Crystal record: Sc2Cu2Sn (P4/mbm)

The starting structure is a calculated one from the Open Quantum Materials Database.

Our DFT code relaxed the cell in r2SCAN, with our DFT code's soft PAW datasets, plane waves to 500 eV, Gaussian smearing of 0.1 eV. That geometry also served for the hybrid HSE06 (our DFT code). A copy was also relaxed with PBEsol (our DFT code) and the machine-learned potential PET-MAD-S 1.6.

Computing times, on virtual CPUs of a shared AMD EPYC server
Method | k-points | One run
r2SCAN (our DFT code) | 4×4×9 | 56 s on 1 CPU
r2SCAN (VASP) | 4×4×9 | not given
PBEsol (our DFT code) | 4×4×9 | 40 s on 1 CPU
TM (VASP) | 4×4×9 | not given
r2SCAN+SOC (our DFT code) | 4×4×9 | 76 s on 2 CPUs
HSE06 (our DFT code) | 4×4×9 | 74 s on 6 CPUs
PET-MAD-S 1.6 | n/a | under 1 s on 1 CPU
One run is the wall time to compute the 10-atom cell from scratch, at fixed geometry with those k-points, plus any analysis of its bands, orbitals and charges, which differs between methods.

HSE06 tends to make a metal's bands too wide and its moments too large, so a GGA is often nearer to measurement. The density of states is a broadened average over interpolated bands, and can be 20% or more from the value at the Fermi level itself.

The crystal is tetragonal (P4/mbm). Its primitive cell in fractional coordinates:
a, b, c = 7.13, 7.13, 3.506 Å; α, β, γ = 90°, 90°, 90°
Sc 0.1667 0.6667 0
Sc 0.8333 0.3333 0
Sc 0.3333 0.1667 0
Sc 0.6667 0.8333 0
Cu 0.3768 0.8768 0.5
Cu 0.6232 0.1232 0.5
Cu 0.1232 0.3768 0.5
Cu 0.8768 0.6232 0.5
Sn 0 0 0.5
Sn 0.5 0.5 0.5

Property | Method and value
Formation energy (eV/atom) | r2SCAN gives −0.484, PBEsol gives −0.489, PET-MAD-S 1.6 gives −0.472
Volume per atom (Å³) | r2SCAN gives 17.82, PBEsol gives 17.39, PET-MAD-S 1.6 gives 17.92
Bulk modulus (GPa) | PBEsol gives 99, PET-MAD-S 1.6 gives 81
Density of states at E_F (states/eV per atom) | r2SCAN gives 0.41, HSE06 gives 0.30, PBEsol gives 0.48
Shear modulus (GPa) | PBEsol gives 54, PET-MAD-S 1.6 gives 37
Debye temperature from elasticity (K) | PBEsol gives 372, PET-MAD-S 1.6 gives 308

It has no band gap in r2SCAN. It has none in HSE06 either.

At 0 K, PBEsol finds no imaginary vibration at the zone centre, though PET-MAD-S 1.6 finds a vibration that is very soft or unstable.